Relaxed structures: BiNb2Ge2Sb

Biaxial strain was applied to BiNb2Ge2Sb in the (100) plane. Positive strain is tensile. The atoms and the rest of the lattice relaxed, so that the only stress is the imposed one.

BiNb2Ge2Sb (P4mm), -1.6% biaxial strain in the (100) plane, relaxed in PBEsol (VASP):
{"group": "Pmm2", "cell": {"a": 3.677, "b": 3.785, "c": 8.15}, "sites": [["Bi", "1a", 0, 0, 0.6152], ["Ge", "1b", 0, 0.5, 0.0018], ["Ge", "1c", 0.5, 0, 0.9992], ["Nb", "1a", 0, 0, 0.2431], ["Nb", "1d", 0.5, 0.5, 0.7595], ["Sb", "1d", 0.5, 0.5, 0.3812]]}

BiNb2Ge2Sb (P4mm), -0.8% biaxial strain in the (100) plane, relaxed in PBEsol (VASP):
{"group": "Pmm2", "cell": {"a": 3.707, "b": 3.76, "c": 8.216}, "sites": [["Bi", "1a", 0, 0, 0.6152], ["Ge", "1b", 0, 0.5, 0.0011], ["Ge", "1c", 0.5, 0, 0.9999], ["Nb", "1a", 0, 0, 0.2427], ["Nb", "1d", 0.5, 0.5, 0.7602], ["Sb", "1d", 0.5, 0.5, 0.3808]]}

BiNb2Ge2Sb (P4mm), +0.8% biaxial strain in the (100) plane, relaxed in PBEsol (VASP):
{"group": "Pmm2", "cell": {"a": 3.715, "b": 3.767, "c": 8.349}, "sites": [["Bi", "1a", 0, 0, 0.3845], ["Ge", "1b", 0, 0.5, 0.9989], ["Ge", "1c", 0.5, 0, 0.9999], ["Nb", "1a", 0, 0, 0.7581], ["Nb", "1d", 0.5, 0.5, 0.2383], ["Sb", "1d", 0.5, 0.5, 0.6203]]}

BiNb2Ge2Sb (P4mm), +1.6% biaxial strain in the (100) plane, relaxed in PBEsol (VASP):
{"group": "Pmm2", "cell": {"a": 3.693, "b": 3.797, "c": 8.415}, "sites": [["Bi", "1a", 0, 0, 0.3841], ["Ge", "1b", 0, 0.5, 0.9983], ["Ge", "1c", 0.5, 0, 0.0003], ["Nb", "1a", 0, 0, 0.7586], ["Nb", "1d", 0.5, 0.5, 0.2375], ["Sb", "1d", 0.5, 0.5, 0.6213]]}

BiNb2Ge2Sb (P4mm), +1.6% biaxial strain in the (100) plane, other dimensions held, relaxed in PBEsol (VASP):
{"group": "Pmm2", "cell": {"a": 3.737, "b": 3.797, "c": 8.415}, "sites": [["Bi", "1a", 0, 0, 0.3839], ["Ge", "1b", 0, 0.5, 0.9988], ["Ge", "1c", 0.5, 0, 0.9999], ["Nb", "1a", 0, 0, 0.7586], ["Nb", "1d", 0.5, 0.5, 0.2376], ["Sb", "1d", 0.5, 0.5, 0.6212]]}
